Relaxed structures from a DFT study of interstitial Ti in ZrO2 (P42/nmc)

They can include metastable forms and reference structures, such as a clean host or a free molecule. Learned potentials proposed many of the starting structures, and made any amorphous part.

A periodic cell (O96TiZr48), relaxed in r2SCAN:
145
Lattice="0 -7.2017 10.4544 7.2017 -10.8025 0 7.2017 10.8025 0" pbc="T T T"
O 8.118 -6.261 0.226
O 4.485 -2.739 0.226
O 0.837 0.902 0.244
O 4.566 0.902 0.245
O 4.486 4.542 0.226
O 8.118 8.064 0.225
O 4.492 -6.304 0.267
O 8.112 -2.696 0.268
O 11.693 -2.697 0.269
O 8.1 0.902 0.275
O 11.705 0.901 0.275
O 8.111 4.499 0.267
Zr 8.013 -8.012 1.308
Zr 4.501 -4.519 1.305
Zr 8.104 -4.482 1.306
Zr 11.701 -4.483 1.306
Zr 0.812 -0.987 1.307
Zr 4.591 -0.988 1.307
Zr 8.122 -0.896 1.307
Zr 11.683 -0.896 1.307
Ti 2.701 0.902 1.306
Zr 8.121 2.7 1.306
Zr 11.684 2.699 1.306
Zr 4.59 2.79 1.307
Zr 8.103 6.285 1.304
O 2.701 -4.479 2.339
O 6.302 -4.501 2.335
O 9.902 -4.521 2.341
O 6.302 6.302 2.334
O 6.254 -8.113 2.386
O 9.903 -8.041 2.371
O 2.701 -0.961 2.368
O 6.349 -0.888 2.384
O 9.902 -0.907 2.354
O 13.456 -0.888 2.384
O 6.349 2.691 2.386
O 9.902 2.709 2.353
O 8.154 -9.902 2.808
O 4.449 0.9 2.809
O 4.491 -6.282 2.876
O 8.076 -6.297 2.877
O 0.875 -2.706 2.872
O 4.527 -2.705 2.872
O 8.112 -2.72 2.884
O 11.694 -2.72 2.885
O 8.114 0.902 2.889
O 11.691 0.901 2.89
O 4.527 4.507 2.877
O 8.112 4.52 2.877
Zr 6.322 -9.903 3.894
Zr 2.701 -6.289 3.928
Zr 6.281 -6.3 3.931
Zr 9.903 -6.318 3.903
Zr 2.701 -2.681 3.898
Zr 6.317 -2.698 3.932
Zr 9.902 -2.712 3.928
Zr 13.489 -2.698 3.932
Zr 6.282 0.899 3.894
Zr 9.903 0.902 3.932
Zr 6.322 4.503 3.931
Zr 2.701 0.904 4.03
O 6.306 -11.698 4.96
O 6.302 -8.104 4.966
O 9.903 -8.072 5.013
O 2.701 -4.488 4.955
O 6.298 -4.501 4.964
O 9.903 -4.511 4.954
O 13.508 -4.5 4.964
O 2.701 -0.926 5.011
O 6.297 -0.896 4.96
O 9.903 -0.906 4.964
O 6.302 2.698 4.967
O 9.902 2.705 4.966
O 4.507 -9.903 5.49
O 8.099 -9.899 5.484
O 4.499 -6.3 5.478
O 8.09 -6.299 5.497
O 11.714 -6.299 5.497
O 0.889 -2.699 5.486
O 4.512 -2.7 5.485
O 8.1 -2.702 5.497
O 11.705 -2.702 5.497
O 4.505 0.903 5.485
O 8.096 0.899 5.489
O 8.104 4.503 5.478
Zr 8.109 -11.711 6.539
Zr 4.512 -8.106 6.525
Zr 8.102 -8.091 6.545
Zr 11.702 -8.091 6.546
Zr 0.89 -4.496 6.524
Zr 4.511 -4.496 6.524
Zr 8.103 -4.505 6.536
Zr 11.701 -4.505 6.536
Zr 4.494 -0.909 6.539
Zr 8.109 -0.893 6.532
Zr 11.696 -0.893 6.531
Zr 8.091 2.696 6.525
O 6.299 -11.704 7.57
O 9.902 -11.709 7.592
O 2.701 -8.103 7.581
O 6.303 -8.108 7.58
O 9.902 -8.1 7.592
O 2.701 -4.496 7.578
O 6.306 -4.49 7.576
O 9.902 -4.509 7.57
O 13.499 -4.49 7.576
O 6.304 -0.901 7.569
O 9.903 -0.885 7.573
O 6.3 2.694 7.58
O 8.104 -13.507 8.098
O 4.498 -9.892 8.101
O 8.104 -9.909 8.102
O 0.872 -6.298 8.056
O 4.529 -6.298 8.056
O 8.094 -6.304 8.119
O 11.711 -6.305 8.119
O 4.499 -2.705 8.098
O 8.108 -2.695 8.105
O 11.696 -2.695 8.105
O 4.499 0.894 8.102
O 8.105 0.91 8.101
Zr 2.7 -6.299 9.034
Zr 6.299 -13.49 9.13
Zr 6.3 -9.913 9.13
Zr 9.903 -9.907 9.149
Zr 9.902 -6.305 9.144
Zr 6.304 -2.687 9.13
Zr 9.902 -2.695 9.148
Zr 6.303 0.89 9.13
Zr 2.701 -9.875 9.174
Zr 6.282 -6.301 9.165
Zr 13.523 -6.302 9.165
Zr 2.701 -2.722 9.175
O 6.288 -15.28 10.195
O 6.302 -11.702 10.178
O 9.902 -11.697 10.183
O 6.316 -8.125 10.196
O 9.902 -8.097 10.195
O 13.489 -8.125 10.195
O 6.316 -4.476 10.194
O 9.903 -4.505 10.187
O 6.302 -0.899 10.178
O 9.903 -0.905 10.174
O 2.702 -8.042 10.258
O 2.701 -4.557 10.259

A periodic cell (O96TiZr48, charge +1, atomic moments summing to 0.9 μB), relaxed in r2SCAN:
145
Lattice="0 -7.2017 10.4544 7.2017 -10.8025 0 7.2017 10.8025 0" pbc="T T T"
O 8.126 -6.263 0.227
O 4.477 -2.737 0.225
O 4.477 4.539 0.226
O 8.126 8.065 0.224
O 4.495 -6.307 0.264
O 8.11 -2.694 0.272
O 11.694 -2.695 0.272
O 0.832 0.901 0.3
O 4.567 0.902 0.298
O 8.093 0.902 0.269
O 11.712 0.901 0.269
O 8.109 4.496 0.264
Zr 8.001 -7.997 1.309
Zr 4.503 -4.524 1.304
Zr 8.103 -4.476 1.307
Zr 11.702 -4.478 1.307
Zr 0.798 -1.004 1.305
Zr 4.603 -1.003 1.307
Zr 8.124 -0.895 1.31
Zr 11.681 -0.896 1.31
Ti 2.7 0.902 1.307
Zr 8.122 2.699 1.308
Zr 11.683 2.698 1.307
Zr 4.603 2.806 1.307
Zr 8.101 6.278 1.303
O 9.904 -8.036 2.316
O 2.701 -4.481 2.338
O 6.302 -4.502 2.341
O 9.902 -4.52 2.348
O 2.7 -0.966 2.312
O 6.302 6.301 2.34
O 6.261 -8.121 2.389
O 6.343 -0.879 2.387
O 9.903 -0.903 2.359
O 13.463 -0.879 2.386
O 6.342 2.682 2.388
O 9.903 2.704 2.352
O 8.191 -9.902 2.853
O 4.494 -6.289 2.873
O 8.078 -6.298 2.877
O 0.875 -2.706 2.869
O 4.527 -2.705 2.869
O 8.109 -2.712 2.882
O 11.696 -2.712 2.883
O 4.413 0.899 2.852
O 8.11 0.901 2.886
O 11.695 0.901 2.886
O 4.526 4.506 2.877
O 8.109 4.513 2.874
Zr 6.322 -9.906 3.9
Zr 2.701 -6.301 3.925
Zr 6.282 -6.299 3.936
Zr 9.903 -6.289 3.902
Zr 2.701 -2.709 3.893
Zr 6.317 -2.697 3.935
Zr 9.902 -2.701 3.928
Zr 13.489 -2.697 3.936
Zr 6.282 0.897 3.9
Zr 9.903 0.899 3.924
Zr 6.321 4.504 3.936
Zr 2.701 0.904 4.115
O 2.701 -4.496 4.944
O 6.322 -11.696 4.967
O 6.314 -8.108 4.971
O 9.903 -8.06 5.002
O 6.296 -4.499 4.967
O 9.902 -4.5 4.956
O 13.51 -4.499 4.967
O 2.701 -0.937 5.001
O 6.282 -0.893 4.967
O 9.903 -0.901 4.97
O 6.289 2.694 4.971
O 9.903 2.697 4.96
O 4.52 -9.907 5.481
O 8.123 -9.899 5.511
O 4.504 -6.305 5.48
O 8.093 -6.292 5.497
O 11.712 -6.292 5.497
O 0.892 -2.703 5.483
O 4.51 -2.704 5.482
O 8.096 -2.696 5.494
O 11.709 -2.697 5.494
O 4.481 0.903 5.51
O 8.083 0.896 5.481
O 8.099 4.498 5.481
Zr 4.525 -8.116 6.514
Zr 0.876 -4.495 6.515
Zr 4.526 -4.495 6.515
Zr 8.106 -4.497 6.537
Zr 11.699 -4.498 6.537
Zr 8.112 -0.893 6.532
Zr 11.694 -0.894 6.532
Zr 8.08 2.686 6.514
Zr 8.103 -11.724 6.551
Zr 8.099 -8.077 6.556
Zr 11.706 -8.077 6.556
Zr 4.501 -0.921 6.551
O 6.296 -11.706 7.577
O 9.902 -11.72 7.593
O 2.701 -8.082 7.557
O 6.306 -8.106 7.586
O 9.903 -8.099 7.592
O 2.701 -4.515 7.553
O 6.312 -4.491 7.58
O 9.903 -4.51 7.574
O 13.493 -4.492 7.58
O 6.308 -0.903 7.576
O 9.903 -0.875 7.577
O 6.298 2.697 7.585
O 8.104 -13.515 8.096
O 4.497 -9.882 8.095
O 8.104 -9.912 8.111
O 0.862 -6.298 8.068
O 4.54 -6.298 8.067
O 8.097 -6.306 8.118
O 11.709 -6.307 8.118
O 4.499 -2.713 8.096
O 8.111 -2.692 8.102
O 11.694 -2.692 8.103
O 4.499 0.89 8.111
O 8.108 0.92 8.095
Zr 2.702 -6.299 8.952
Zr 6.294 -13.489 9.129
Zr 6.302 -9.914 9.13
Zr 9.903 -6.304 9.147
Zr 6.31 -2.687 9.128
Zr 9.903 -2.696 9.15
Zr 6.302 0.887 9.129
Zr 2.702 -9.88 9.165
Zr 9.903 -9.907 9.153
Zr 6.305 -6.301 9.173
Zr 13.501 -6.301 9.173
Zr 2.7 -2.718 9.168
O 6.292 -15.279 10.198
O 6.302 -11.702 10.184
O 9.902 -11.698 10.185
O 6.312 -8.125 10.2
O 9.902 -8.095 10.202
O 13.493 -8.126 10.199
O 2.701 -8.009 10.214
O 2.7 -4.59 10.215
O 6.312 -4.476 10.197
O 9.903 -4.506 10.192
O 6.302 -0.9 10.183
O 9.903 -0.904 10.174

A periodic cell (O96TiZr48, charge +3, atomic moments summing to 0.9 μB), relaxed in r2SCAN:
145
Lattice="0 -7.2017 10.4544 7.2017 -10.8025 0 7.2017 10.8025 0" pbc="T T T"
O 4.516 -6.329 0.249
O 8.132 -6.244 0.225
O 4.469 -2.755 0.219
O 8.074 0.902 0.247
O 11.731 0.901 0.247
O 8.086 4.472 0.249
O 4.471 4.558 0.226
O 8.133 8.046 0.219
O 8.089 -2.671 0.273
O 11.717 -2.671 0.273
O 0.914 0.904 0.415
O 4.484 0.897 0.413
Zr 7.945 -7.93 1.305
Zr 4.505 -4.557 1.3
Zr 8.104 -4.442 1.308
Zr 11.701 -4.443 1.308
Zr 0.745 -1.071 1.302
Zr 4.661 -1.072 1.304
Zr 8.138 -0.881 1.315
Zr 11.668 -0.881 1.315
Ti 2.7 0.893 1.31
Zr 8.132 2.685 1.31
Zr 11.671 2.686 1.31
Zr 4.653 2.87 1.303
Zr 8.098 6.245 1.299
O 9.899 -8.117 2.196
O 2.704 -0.899 2.198
O 2.7 -4.471 2.334
O 6.255 -8.118 2.389
O 6.304 -4.505 2.352
O 9.903 -4.527 2.364
O 6.35 -0.881 2.393
O 9.903 -0.899 2.373
O 13.457 -0.881 2.391
O 6.346 2.683 2.388
O 9.902 2.698 2.352
O 6.3 6.297 2.352
O 8.236 -9.911 2.924
O 4.493 -6.29 2.861
O 8.093 -6.34 2.87
O 0.886 -2.665 2.859
O 4.517 -2.668 2.859
O 8.112 -2.711 2.878
O 11.694 -2.711 2.878
O 4.368 0.897 2.923
O 8.102 0.901 2.874
O 11.702 0.901 2.874
O 4.509 4.46 2.87
O 8.109 4.512 2.861
Zr 6.329 -9.909 3.915
Zr 2.7 -6.318 3.922
Zr 6.282 -6.297 3.945
Zr 9.902 -6.241 3.925
Zr 2.701 -2.755 3.906
Zr 6.317 -2.697 3.949
Zr 9.903 -2.68 3.929
Zr 13.489 -2.697 3.948
Zr 6.275 0.895 3.916
Zr 9.902 0.901 3.921
Zr 6.32 4.506 3.944
Zr 2.701 0.898 4.214
O 2.701 -4.511 4.931
O 9.902 2.689 4.945
O 6.344 -11.693 4.974
O 6.334 -8.111 4.976
O 9.903 -8.036 4.991
O 6.296 -4.499 4.973
O 9.902 -4.479 4.971
O 13.51 -4.499 4.973
O 2.701 -0.967 4.998
O 6.26 -0.89 4.974
O 9.903 -0.891 4.983
O 6.27 2.692 4.976
O 4.539 -9.909 5.463
O 4.518 -6.313 5.47
O 8.097 -6.275 5.49
O 11.708 -6.275 5.49
O 0.89 -2.716 5.474
O 4.512 -2.717 5.475
O 8.085 -2.684 5.482
O 11.72 -2.685 5.483
O 8.064 0.893 5.463
O 8.085 4.49 5.471
O 8.144 -9.902 5.557
O 4.46 0.901 5.556
Zr 4.538 -8.127 6.505
Zr 0.859 -4.499 6.511
Zr 4.543 -4.499 6.511
Zr 8.11 -4.481 6.535
Zr 11.696 -4.481 6.535
Zr 8.114 -0.888 6.534
Zr 11.692 -0.888 6.534
Zr 8.065 2.676 6.505
Zr 8.099 -11.742 6.562
Zr 8.101 -8.062 6.556
Zr 11.706 -8.062 6.556
Zr 4.505 -0.939 6.562
O 2.701 -8.065 7.513
O 2.701 -4.533 7.508
O 6.293 -11.709 7.591
O 9.903 -11.738 7.603
O 6.316 -8.107 7.593
O 9.903 -8.092 7.599
O 6.325 -4.485 7.588
O 9.903 -4.514 7.583
O 13.48 -4.484 7.588
O 6.311 -0.906 7.591
O 9.903 -0.858 7.584
O 6.288 2.697 7.593
O 8.104 -13.525 8.09
O 4.497 -9.871 8.084
O 8.108 -9.921 8.129
O 0.839 -6.294 8.073
O 4.564 -6.295 8.072
O 8.1 -6.307 8.104
O 11.706 -6.307 8.104
O 4.5 -2.723 8.09
O 8.118 -2.686 8.092
O 11.687 -2.685 8.092
O 4.496 0.881 8.128
O 8.106 0.932 8.083
Zr 2.702 -6.297 8.859
Zr 6.289 -13.483 9.118
Zr 2.7 -9.893 9.146
Zr 6.307 -9.919 9.12
Zr 9.903 -6.302 9.141
Zr 6.315 -2.683 9.118
Zr 9.903 -2.704 9.143
Zr 6.298 0.883 9.121
Zr 9.903 -9.9 9.151
Zr 6.339 -6.302 9.152
Zr 13.467 -6.301 9.154
Zr 2.701 -2.705 9.153
O 2.695 -7.974 10.143
O 2.703 -4.623 10.141
O 6.348 -15.293 10.204
O 6.301 -11.702 10.192
O 9.903 -11.683 10.196
O 6.256 -8.11 10.207
O 9.902 -8.084 10.219
O 13.551 -8.109 10.207
O 6.252 -4.493 10.203
O 9.904 -4.514 10.205
O 6.302 -0.901 10.192
O 9.902 -0.921 10.175

A periodic cell (O96TiZr48, charge +4), relaxed in r2SCAN:
145
Lattice="0 -7.2017 10.4544 7.2017 -10.8025 0 7.2017 10.8025 0" pbc="T T T"
O 4.55 -6.359 0.243
O 8.119 -6.213 0.226
O 4.484 -2.795 0.224
O 8.066 0.898 0.224
O 11.739 0.898 0.223
O 8.054 4.445 0.244
O 4.486 4.591 0.227
O 8.123 8.013 0.226
O 8.053 -2.649 0.269
O 11.754 -2.649 0.269
O 1.057 0.896 0.457
O 4.351 0.899 0.46
Zr 7.911 -7.879 1.3
Zr 4.504 -4.599 1.304
Zr 8.104 -4.41 1.312
Zr 11.701 -4.409 1.312
Zr 0.703 -1.127 1.306
Zr 4.697 -1.131 1.3
Zr 8.147 -0.869 1.317
Zr 11.655 -0.869 1.316
Ti 2.704 0.891 1.322
Zr 8.144 2.669 1.312
Zr 11.661 2.668 1.314
Zr 4.693 2.925 1.302
Zr 8.1 6.206 1.302
O 2.704 -0.78 2.163
O 2.7 2.559 2.163
O 6.24 -8.099 2.389
O 2.701 -4.468 2.35
O 6.303 -4.511 2.362
O 9.902 -4.536 2.378
O 6.367 -0.911 2.393
O 9.902 -0.906 2.381
O 13.434 -0.913 2.394
O 6.365 2.707 2.39
O 9.902 2.695 2.36
O 6.301 6.294 2.363
O 8.117 -6.388 2.865
O 4.488 -6.287 2.864
O 8.116 -2.725 2.878
O 11.687 -2.727 2.878
O 0.908 -2.628 2.86
O 4.493 -2.629 2.858
O 8.104 0.897 2.859
O 11.7 0.897 2.859
O 4.486 4.416 2.865
O 8.115 4.518 2.865
O 8.179 -9.921 2.965
O 4.423 0.892 2.967
Zr 6.326 -9.913 3.927
Zr 2.7 -6.331 3.926
Zr 2.7 -2.798 3.95
Zr 9.902 -2.669 3.93
Zr 6.276 0.89 3.927
Zr 9.901 0.898 3.931
Zr 6.283 -6.3 3.952
Zr 9.902 -6.205 3.966
Zr 6.317 -2.699 3.957
Zr 13.486 -2.7 3.957
Zr 6.32 4.502 3.953
Zr 2.7 0.889 4.2
O 9.901 2.685 4.948
O 6.356 -11.697 4.983
O 6.353 -8.115 4.979
O 9.902 -8.038 4.969
O 2.7 -4.539 4.955
O 6.302 -4.501 4.978
O 9.902 -4.455 4.996
O 13.502 -4.502 4.979
O 2.7 -0.979 4.98
O 6.246 -0.894 4.982
O 9.903 -0.892 4.99
O 6.25 2.688 4.981
O 4.533 -9.909 5.464
O 4.537 -6.324 5.473
O 8.114 -6.265 5.477
O 11.69 -6.265 5.477
O 0.899 -2.736 5.473
O 4.502 -2.735 5.473
O 8.07 -2.676 5.478
O 11.734 -2.676 5.478
O 8.071 0.893 5.464
O 8.065 4.478 5.473
O 8.163 -9.909 5.571
O 4.438 0.893 5.572
Zr 4.536 -8.131 6.517
Zr 8.106 -8.068 6.54
Zr 11.699 -8.068 6.54
Zr 0.86 -4.515 6.524
Zr 4.54 -4.515 6.525
Zr 8.109 -4.47 6.533
Zr 11.695 -4.47 6.533
Zr 8.11 -0.885 6.54
Zr 11.696 -0.885 6.54
Zr 8.067 2.671 6.517
Zr 8.101 -11.749 6.558
Zr 4.503 -0.946 6.559
O 2.7 -8.052 7.503
O 2.7 -4.556 7.505
O 6.297 -11.713 7.601
O 9.902 -11.73 7.599
O 6.325 -8.097 7.596
O 9.902 -8.1 7.594
O 6.33 -4.5 7.597
O 9.902 -4.504 7.592
O 13.473 -4.501 7.596
O 6.307 -0.91 7.601
O 9.902 -0.876 7.588
O 6.277 2.706 7.597
O 8.105 -13.535 8.086
O 4.498 -9.874 8.081
O 8.104 -9.92 8.131
O 0.842 -6.299 8.095
O 4.559 -6.298 8.095
O 8.115 -6.305 8.081
O 11.688 -6.304 8.08
O 4.498 -2.731 8.086
O 8.112 -2.691 8.09
O 11.692 -2.691 8.09
O 4.499 0.882 8.132
O 8.106 0.929 8.082
Zr 2.7 -6.302 8.891
Zr 6.297 -13.483 9.119
Zr 2.701 -9.915 9.148
Zr 6.305 -9.926 9.12
Zr 9.903 -9.893 9.133
Zr 6.366 -6.304 9.105
Zr 9.902 -6.305 9.133
Zr 13.438 -6.304 9.104
Zr 6.306 -2.68 9.12
Zr 9.902 -2.717 9.131
Zr 6.299 0.879 9.122
Zr 2.7 -2.688 9.152
O 2.709 -8.046 10.107
O 2.702 -4.557 10.108
O 6.414 -15.327 10.207
O 6.302 -11.706 10.192
O 9.903 -11.655 10.212
O 6.193 -8.083 10.211
O 9.903 -8.085 10.224
O 13.613 -8.081 10.213
O 6.191 -4.523 10.209
O 9.902 -4.521 10.213
O 9.902 -0.953 10.194
O 6.305 -0.902 10.192

A periodic cell (O40TiZr20, charge +4), relaxed in HSE06:
61
Lattice="3.6008 7.2017 -5.2272 3.6008 7.2017 5.2272 7.2017 -3.6008 -5.2272" pbc="T T T"
O 9.811 2.645 -7.992
O 8.09 4.522 -7.601
Zr 9.924 4.47 -6.544
Zr 6.312 4.57 -6.511
O 6.243 6.448 -5.631
O 6.28 2.702 -5.449
O 9.902 2.692 -5.431
O 9.887 6.312 -5.417
O 13.573 9.914 -5.397
O 8.105 0.93 -5.024
O 4.494 4.455 -5.012
O 8.066 4.49 -5.008
O 11.699 8.161 -5.025
O 7.975 8.082 -4.813
Ti 6.264 8.042 -4.098
Zr 8.108 2.714 -3.975
Zr 11.749 6.369 -3.974
Zr 7.882 -0.741 -3.928
Zr 4.629 2.652 -3.939
Zr 4.271 6.089 -3.859
Zr 8.355 6.149 -3.875
Zr 11.679 9.89 -3.863
Zr 8.273 10.065 -3.891
O 6.3 6.476 -3.139
O 6.285 9.616 -3.121
O 2.743 2.677 -2.989
O 6.248 -0.923 -2.805
O 6.384 2.692 -2.808
O 9.824 2.691 -2.797
O 10 6.256 -2.796
O 9.937 9.899 -2.789
O 8.135 0.762 -2.4
O 4.591 0.921 -2.399
O 4.521 4.528 -2.387
O 8.087 4.607 -2.378
O 11.697 8.044 -2.385
O 8.06 11.635 -2.397
O 4.511 7.993 -2.273
O 8.094 8.033 -2.298
Zr 2.717 0.896 -1.695
Zr 6.366 0.864 -1.33
Zr 2.665 4.435 -1.279
Zr 6.29 4.412 -1.273
Zr 9.872 4.503 -1.311
Zr 9.878 8.114 -1.32
Zr 6.314 11.773 -1.265
Zr 6.297 8.08 -1.143
O 2.643 2.55 -0.393
O 6.236 9.942 -0.355
O 6.329 6.225 -0.333
O 6.201 2.654 -0.19
O 9.909 6.279 -0.194
O 8.088 4.419 0.215
O 4.46 4.506 0.216
O 4.527 8.104 0.295
O 8.058 8.076 0.282
O 0.941 0.885 0.454
Zr 8.075 6.207 1.266
Zr 4.387 6.322 1.297
O 6.272 6.285 2.248
O 4.439 8.023 2.848

A periodic cell (O40TiZr20, charge +3, net moment 1 μB), relaxed in HSE06:
61
Lattice="3.6008 7.2017 -5.2272 3.6008 7.2017 5.2272 7.2017 -3.6008 -5.2272" pbc="T T T"
O 9.86 2.739 -8.059
O 8.083 4.539 -7.591
Zr 9.948 4.49 -6.579
Zr 6.311 4.572 -6.502
O 6.266 2.706 -5.487
O 9.917 2.721 -5.485
O 6.295 6.464 -5.538
O 13.546 9.88 -5.473
O 9.889 6.293 -5.447
O 8.117 0.944 -5.019
O 4.539 4.485 -5.034
O 8.063 4.484 -5.02
O 11.64 8.158 -4.987
O 8.09 8.114 -4.81
Zr 8.093 2.716 -3.957
Zr 7.924 -0.739 -3.921
Zr 4.569 2.708 -3.93
Zr 4.342 6.149 -3.929
Zr 8.257 6.165 -3.92
Zr 11.698 6.392 -3.92
Ti 6.288 8.112 -3.925
Zr 11.692 9.914 -3.892
Zr 8.238 10.079 -3.929
O 6.293 6.311 -3.044
O 6.286 9.914 -3.044
O 2.705 2.687 -2.925
O 9.848 2.661 -2.864
O 6.335 2.766 -2.864
O 6.262 -0.937 -2.817
O 9.919 6.364 -2.818
O 9.921 9.887 -2.833
O 4.565 0.939 -2.365
O 8.057 0.861 -2.377
O 4.472 4.517 -2.403
O 8.128 4.565 -2.376
O 11.7 8.09 -2.364
O 8.111 11.71 -2.405
O 4.64 8.102 -2.312
O 7.941 8.122 -2.315
Zr 2.69 0.913 -1.622
Zr 6.288 4.494 -1.362
Zr 9.834 8.137 -1.352
Zr 6.298 11.738 -1.362
Zr 6.314 0.906 -1.262
Zr 2.668 4.458 -1.276
Zr 9.872 4.519 -1.261
Zr 6.29 8.113 -1.004
O 2.682 2.564 -0.311
O 6.317 6.241 -0.26
O 6.263 9.988 -0.261
O 6.237 2.747 -0.248
O 9.894 6.336 -0.22
O 4.439 4.541 0.194
O 8.142 4.468 0.24
O 4.516 8.128 0.301
O 8.066 8.102 0.3
O 0.886 0.913 0.421
Zr 8.085 6.234 1.304
Zr 4.413 6.319 1.3
O 6.278 6.339 2.303
O 4.417 8.089 2.864

A periodic cell (O40TiZr20, charge +2, net moment 2 μB), relaxed in HSE06:
61
Lattice="3.6008 7.2017 -5.2272 3.6008 7.2017 5.2272 7.2017 -3.6008 -5.2272" pbc="T T T"
O 9.852 2.736 -8.078
O 8.077 4.539 -7.581
Zr 9.929 4.493 -6.588
Zr 6.311 4.552 -6.491
O 6.265 2.699 -5.499
O 9.916 2.727 -5.497
O 9.884 6.278 -5.458
O 6.287 6.402 -5.485
O 13.523 9.864 -5.487
O 8.115 0.951 -4.999
O 4.514 4.47 -5.023
O 8.066 4.476 -5
O 11.63 8.137 -4.975
O 8.126 8.113 -4.898
Zr 7.936 -0.75 -3.914
Zr 4.539 2.693 -3.929
Zr 8.092 2.714 -3.931
Zr 4.352 6.158 -3.936
Zr 8.247 6.177 -3.914
Zr 11.713 6.362 -3.922
Ti 6.289 8.113 -3.926
Zr 11.691 9.915 -3.92
Zr 8.228 10.07 -3.937
O 6.29 6.275 -2.957
O 6.291 9.95 -2.954
O 2.699 2.679 -2.893
O 9.87 2.653 -2.876
O 6.313 2.775 -2.877
O 9.929 9.889 -2.853
O 6.248 -0.913 -2.828
O 9.934 6.339 -2.828
O 4.538 0.943 -2.375
O 8.042 0.883 -2.364
O 4.454 4.522 -2.393
O 8.143 4.544 -2.364
O 4.578 8.113 -2.367
O 8.003 8.111 -2.368
O 11.706 8.088 -2.353
O 8.128 11.707 -2.394
Zr 2.692 0.913 -1.512
Zr 6.287 4.531 -1.381
Zr 9.854 8.135 -1.361
Zr 6.296 11.699 -1.381
Zr 2.669 4.476 -1.264
Zr 6.275 0.907 -1.244
Zr 9.91 4.518 -1.243
Zr 6.29 8.115 -1.112
O 2.691 2.625 -0.256
O 6.259 2.763 -0.261
O 6.322 6.268 -0.251
O 9.899 6.35 -0.23
O 6.259 9.961 -0.25
O 4.464 4.557 0.205
O 0.85 0.914 0.333
O 8.15 4.491 0.252
O 4.525 8.123 0.27
O 8.056 8.107 0.269
Zr 4.443 6.334 1.299
Zr 8.072 6.266 1.304
O 6.283 6.348 2.333
O 4.446 8.085 2.855

A periodic cell (O40TiZr20, charge +1, net moment 1 μB), relaxed in HSE06:
61
Lattice="3.6008 7.2017 -5.2272 3.6008 7.2017 5.2272 7.2017 -3.6008 -5.2272" pbc="T T T"
O 9.858 2.754 -8.082
O 8.071 4.54 -7.573
Zr 9.928 4.495 -6.597
Zr 6.306 4.55 -6.483
O 6.264 2.693 -5.505
O 9.918 2.732 -5.503
O 9.913 6.265 -5.465
O 6.291 6.417 -5.469
O 13.493 9.863 -5.5
O 8.133 0.947 -4.995
O 4.532 4.485 -5.021
O 8.05 4.48 -4.997
O 11.623 8.127 -4.957
O 8.169 8.11 -4.926
Zr 7.987 -0.786 -3.915
Zr 4.527 2.719 -3.932
Zr 8.09 2.714 -3.931
Zr 4.387 6.21 -3.935
Zr 8.193 6.212 -3.914
Zr 11.69 6.352 -3.917
Ti 6.291 8.115 -3.926
Zr 11.694 9.914 -3.917
Zr 8.192 10.016 -3.935
O 9.879 2.646 -2.894
O 2.689 2.668 -2.89
O 6.303 2.782 -2.894
O 6.287 6.235 -2.929
O 9.925 9.873 -2.857
O 6.292 9.993 -2.926
O 6.262 -0.93 -2.83
O 9.919 6.356 -2.832
O 4.544 0.939 -2.381
O 8.041 0.913 -2.351
O 4.443 4.493 -2.384
O 8.144 4.514 -2.352
O 4.593 8.112 -2.382
O 7.988 8.116 -2.383
O 8.14 11.736 -2.387
O 11.71 8.088 -2.346
Zr 2.691 0.914 -1.524
Zr 6.284 4.526 -1.388
Zr 9.854 8.13 -1.369
Zr 6.301 11.703 -1.385
Zr 2.672 4.476 -1.26
Zr 6.281 0.903 -1.239
Zr 9.903 4.523 -1.237
Zr 6.29 8.114 -1.102
O 6.289 2.764 -0.272
O 2.688 2.611 -0.24
O 6.317 6.262 -0.245
O 9.871 6.363 -0.238
O 6.263 9.966 -0.245
O 4.447 4.541 0.206
O 0.81 0.915 0.305
O 8.157 4.499 0.27
O 4.533 8.113 0.266
O 8.047 8.117 0.266
Zr 4.455 6.31 1.296
Zr 8.096 6.276 1.307
O 6.293 6.358 2.337
O 4.438 8.088 2.849

A periodic cell (O40TiZr20), relaxed in HSE06:
61
Lattice="3.6008 7.2017 -5.2272 3.6008 7.2017 5.2272 7.2017 -3.6008 -5.2272" pbc="T T T"
O 9.864 2.732 -8.088
O 8.085 4.525 -7.567
Zr 9.934 4.487 -6.599
Zr 6.316 4.53 -6.482
O 6.28 2.682 -5.511
O 9.931 2.718 -5.512
O 9.913 6.26 -5.478
O 13.504 9.853 -5.504
O 6.307 6.361 -5.419
O 8.137 0.939 -4.99
O 4.531 4.461 -5.011
O 8.073 4.46 -4.992
O 8.167 8.1 -4.987
O 11.645 8.106 -4.952
Zr 8.008 -0.813 -3.918
Zr 4.519 2.685 -3.931
Zr 8.103 2.7 -3.925
Zr 4.414 6.207 -3.932
Zr 8.197 6.212 -3.918
Zr 11.721 6.317 -3.918
Ti 6.305 8.101 -3.925
Zr 11.706 9.903 -3.927
Zr 8.194 9.996 -3.93
O 9.9 2.64 -2.901
O 2.702 2.677 -2.857
O 6.308 2.76 -2.899
O 6.302 6.237 -2.866
O 9.946 9.869 -2.861
O 6.303 9.962 -2.863
O 6.263 -0.929 -2.84
O 9.943 6.329 -2.84
O 4.54 0.926 -2.4
O 4.464 4.492 -2.372
O 4.564 8.098 -2.434
O 8.044 8.103 -2.433
O 8.144 11.71 -2.374
O 8.057 0.902 -2.348
O 8.154 4.498 -2.349
O 11.723 8.077 -2.339
Zr 2.701 0.899 -1.422
Zr 6.301 4.534 -1.368
Zr 9.874 8.114 -1.371
Zr 6.309 11.669 -1.369
Zr 6.271 0.894 -1.257
Zr 2.689 4.47 -1.254
Zr 9.937 4.506 -1.255
Zr 6.304 8.102 -1.204
O 6.305 2.748 -0.276
O 9.897 6.342 -0.251
O 2.702 2.639 -0.188
O 6.33 6.266 -0.224
O 6.277 9.938 -0.222
O 0.843 0.899 0.239
O 4.476 4.54 0.215
O 4.525 8.101 0.233
O 8.079 8.102 0.235
O 8.162 4.496 0.275
Zr 4.488 6.317 1.295
Zr 8.089 6.284 1.308
O 6.305 6.324 2.369
O 4.465 8.075 2.826
